Relaxed structures: YAlSi

The outermost plane of Al on both faces of a (110) film of YAlSi was replaced by Ga, Cd or In. The film has 15 atoms in its cell. They relaxed, at the in-plane lattice that an earlier step gave it.

A (110) film of YAlSi, about 7 Å thick (on the ordered crystal's own axes), relaxed in PBEsol:
15
Lattice="5.7411 0 0 -2.8705 7.2146 0 0 0 18.7406" pbc="T T F"
Si 4.172 2.457 6.515
Al -1.06 4.861 6.521
Y 1.601 3.598 6.62
Al 0.031 1.199 7.746
Si 2.941 5.983 7.829
Y 2.929 0.058 8.013
Si 1.435 2.402 9.37
Y 4.306 3.566 9.37
Al 1.435 4.836 9.37
Y 5.682 0.058 10.728
Si -0.07 5.983 10.912
Al 2.84 1.199 10.995
Y 1.27 3.598 12.121
Si 4.44 2.457 12.226
Al -1.811 4.861 12.22

A (110) film of YAlSi, about 7 Å thick (on the ordered crystal's own axes), with Ga for the outermost Al, relaxed in PBEsol:
15
Lattice="5.7411 0 0 -2.8705 7.2146 0 0 0 18.7153" pbc="T T F"
Si 4.182 2.476 6.49
Y 1.586 3.607 6.609
Ga -1.002 4.858 6.587
Al 0.015 1.197 7.743
Si 2.938 5.979 7.8
Y 2.916 0.048 7.983
Si 1.435 2.401 9.358
Y 4.306 3.548 9.358
Al 1.435 4.84 9.358
Y 5.695 0.048 10.732
Si -0.068 5.979 10.915
Al 2.856 1.197 10.972
Y 1.285 3.607 12.106
Ga -1.869 4.858 12.129
Si 4.43 2.476 12.225

A (110) film of YAlSi, about 7 Å thick (on the ordered crystal's own axes), with Cd for the outermost Al, relaxed in PBEsol:
15
Lattice="5.7411 0 0 -2.8705 7.2146 0 0 0 18.7153" pbc="T T F"
Cd -0.99 4.889 6.439
Si 4.16 2.353 6.454
Y 1.682 3.574 6.594
Al 0.072 1.203 7.692
Si 2.929 6.005 7.854
Y 2.951 0.122 8.042
Si 1.435 2.427 9.358
Y 4.306 3.556 9.358
Al 1.435 4.845 9.358
Y 5.661 0.122 10.673
Si -0.058 6.005 10.861
Al 2.798 1.203 11.023
Y 1.189 3.574 12.122
Si 4.452 2.353 12.262
Cd -1.881 4.889 12.276

A (110) film of YAlSi, about 7 Å thick (on the ordered crystal's own axes), with In for the outermost Al, relaxed in PBEsol:
15
Lattice="5.7411 0 0 -2.8705 7.2146 0 0 0 18.7153" pbc="T T F"
In -1.053 4.968 6.197
Si 4.124 2.397 6.529
Y 1.598 3.561 6.614
Al 0.019 1.189 7.738
Si 2.938 5.977 7.858
Y 2.926 0.065 8.016
Si 1.435 2.394 9.358
Y 4.306 3.588 9.358
Al 1.435 4.821 9.358
Y 5.686 0.065 10.699
Si -0.068 5.977 10.857
Al 2.852 1.189 10.978
Y 1.273 3.561 12.102
Si 4.488 2.397 12.187
In -1.818 4.968 12.519
